Tetragonal Hf3ZrAu6In6 from first principles

Hf3ZrAu6In6 was derived from Zr2Au3In3 (P-4m2; itself made from ZrHg3 by substitution) by replacing 75% of the Zr by Hf in an ordered pattern.

Structure relaxed by PBE in a DFT program. Relaxed separately: the machine-learned potential PET-MAD-S 1.6 and r2SCAN.

Computing times, on virtual CPUs of a shared Intel Xeon (Granite Rapids) server
Method | k-points | One run
PBE | 5×5×5 | 4.3 min on 1 CPU
r2SCAN | 5×5×5 | 2.6 min on 1 CPU
PET-MAD-S 1.6 | n/a | under 1 s on 1 CPU
One run is the wall time to compute the 16-atom cell from scratch, at fixed geometry with those k-points, plus any analysis of its bands, orbitals and charges, which differs between methods.

The density of states is a broadened average over interpolated bands, and can be 20% or more from the value at the Fermi level itself.

The crystal is tetragonal, I-42m (No. 121), with a = 6.081 Å, c = 17.614 Å. Its sites are Hf 4e (0, 0, 0.2503), 2a (0, 0, 0); Zr 2b (0, 0, 1/2); In 8i (0.251, 0.251, 0.1221), 4d (0, 1/2, 1/4); Au 8i (0.254, 0.254, 0.3770), 4c (0, 1/2, 0).

Property | Method and value
Formation energy (eV/atom) | PBE gives −0.273, PET-MAD-S 1.6 gives −0.318, r2SCAN gives −0.328
Volume per atom (Å³) | PBE gives 20.35, PET-MAD-S 1.6 gives 19.73, r2SCAN gives 19.84
Bulk modulus (GPa) | PET-MAD-S 1.6 gives 106
Density of states within 0.4 eV of E_F (states/eV per atom) | PBE gives 0.61, r2SCAN gives 0.56

It has no band gap in PBE, and the states at the Fermi level are mainly Hf d and Zr d.

At 0 K, PET-MAD-S 1.6 finds no imaginary vibration in a supercell of 64 atoms. Its PBE energy of mixing from Zr2Au3In3 and Hf2Au3In3 in the P-4m2 structure is +6 meV/atom.